Relaxed structures: W3MoSe6Te2

In W3MoSe6Te2, every W atom was replaced by Ta or Pt. Each began in the structure of W3MoSe6Te2, and the atoms and the lattice relaxed within its symmetry.

Ta3MoSe6Te2 (Pmm2), relaxed in rev-vdW-DF2 (Quantum ESPRESSO):
{"group": "Pmm2", "cell": {"a": 3.397, "b": 13.386, "c": 6.058}, "sites": [["Mo", "1b", 0, 0.5, 0.3331], ["Se", "2g", 0, 0.1299, 0.3343], ["Se", "2g", 0, 0.3761, 0.66], ["Se", "2h", 0.5, 0.3778, 0.1675], ["Ta", "1a", 0, 0, 0.6456], ["Ta", "1c", 0.5, 0, 0.1869], ["Ta", "1d", 0.5, 0.5, 0.8314], ["Te", "2h", 0.5, 0.1427, 0.8397]]}

Pt3MoSe6Te2 (Pmm2), unstable to distortion according to a learned potential, relaxed in rev-vdW-DF2 (Quantum ESPRESSO):
{"group": "Pmm2", "cell": {"a": 3.533, "b": 12.163, "c": 6.126}, "sites": [["Mo", "1b", 0, 0.5, 0.332], ["Pt", "1a", 0, 0, 0.6084], ["Pt", "1c", 0.5, 0, 0.1921], ["Pt", "1d", 0.5, 0.5, 0.8986], ["Se", "2g", 0, 0.1385, 0.285], ["Se", "2g", 0, 0.3784, 0.6785], ["Se", "2h", 0.5, 0.3628, 0.2068], ["Te", "2h", 0.5, 0.1398, 0.8142]]}

Pt3MoSe6Te2 (Pmm2), held on the lattice of W3MoSe6Te2, relaxed in r2SCAN+D3(BJ) (VASP):
{"group": "Pmm2", "cell": {"a": 3.359, "b": 13.408, "c": 5.811}, "sites": [["Mo", "1b", 0, 0.5, 0.4464], ["Pt", "1a", 0, 0, 0.5054], ["Pt", "1c", 0.5, 0, 0.1173], ["Pt", "1d", 0.5, 0.5, 0.0201], ["Se", "2g", 0, 0.1358, 0.1365], ["Se", "2g", 0, 0.3863, 0.7983], ["Se", "2h", 0.5, 0.3685, 0.3315], ["Te", "2h", 0.5, 0.1357, 0.6891]]}

Pt3MoSe6Te2 (Pmm2), held on the lattice of W3MoSe6Te2, relaxed in rev-vdW-DF2 (Quantum ESPRESSO):
{"group": "Pmm2", "cell": {"a": 3.365, "b": 13.442, "c": 5.819}, "sites": [["Mo", "1b", 0, 0.5, 0.4373], ["Pt", "1a", 0, 0, 0.5054], ["Pt", "1c", 0.5, 0, 0.1186], ["Pt", "1d", 0.5, 0.5, 0.0155], ["Se", "2g", 0, 0.1371, 0.1492], ["Se", "2g", 0, 0.3856, 0.7902], ["Se", "2h", 0.5, 0.3667, 0.3255], ["Te", "2h", 0.5, 0.1383, 0.6966]]}
